Relaxed structures: Ge3N4

The amount of O in Ge3N4 was varied, by putting it in place of one N atom (site 1 of 2) in cells of 28 and 14 atoms. In each cell the atoms and the lattice relaxed.

O substituting for N (site 1 of 2) in Ge3N4 (P63/m), 6.25% O, relaxed in PBEsol (GPAW):
{"group": "P-6", "cell": {"a": 8.154, "c": 6.227}, "sites": [["Ge", "3j", 0.2601, 0.1621, 0], ["Ge", "3k", 0.2705, 0.1683, 0.5], ["Ge", "6l", 0.0744, 0.5042, 0.2485], ["N", "1a", 0, 0, 0], ["N", "2h", "1/3", "2/3", 0.2508], ["N", "3j", 0.3611, 0.0019, 0], ["N", "3k", 0.3647, 0.0028, 0.5], ["N", "6l", 0.3351, 0.3072, 0.2487], ["O", "1b", 0, 0, 0.5]]}

O substituting for N (site 1 of 2) in Ge3N4 (P63/m), 12.5% O, relaxed in PBEsol (GPAW):
{"group": "P-6", "cell": {"a": 8.222, "c": 3.116}, "sites": [["Ge", "3j", 0.0758, 0.568, 0], ["Ge", "3k", 0.2704, 0.1052, 0.5], ["N", "1c", "1/3", "2/3", 0], ["N", "3j", 0.3337, 0.0274, 0], ["N", "3k", 0.3664, 0.3638, 0.5], ["O", "1b", 0, 0, 0.5]]}
